Relaxed structures: LaBO3

In LaBO3, one O atom in 18 (site 1 of 2) was replaced by N or Cl. All runs used one cell of 30 atoms, in which the atoms and the lattice relaxed.

N substituting for O (site 1 of 2) in LaBO3 (P21/m), 1 in 18, spin-polarized, relaxed in PBE (VASP):
30
Lattice="4.2289 5.1366 -0.0409 1.985 -5.1238 -6.1166 -2.2107 5.1223 -6.0745" pbc="T T T"
O 2.955 2.493 -11.116
O 0.34 1.292 -9.806
O 1.386 3.851 -8.472
O 1.364 -1.303 -8.447
B 2.504 -1.286 -7.666
B 2.515 3.845 -7.674
La 0.828 1.284 -7.471
La 5.055 1.29 -7.513
La 0.852 6.396 -7.477
O 3.011 -2.474 -7.165
O 3 -0.083 -7.19
O 2.999 2.649 -7.172
O 3.027 5.037 -7.191
O 3.005 7.784 -7.129
O 0.993 0.111 -5.077
O 5.207 0.106 -5.125
O 5.213 2.496 -5.128
O 1.024 2.499 -5.035
N 0.919 5.254 -5.049
La 3.159 -1.256 -4.765
La 3.22 3.841 -4.796
La -1.054 3.825 -4.706
B 1.507 1.293 -4.565
B 5.69 1.298 -4.611
B 1.513 6.43 -4.519
O 2.643 1.256 -3.78
O 2.673 6.421 -3.769
O 3.635 3.819 -2.431
B 0.508 -1.292 -1.555
O 0.99 -0.082 -1.089
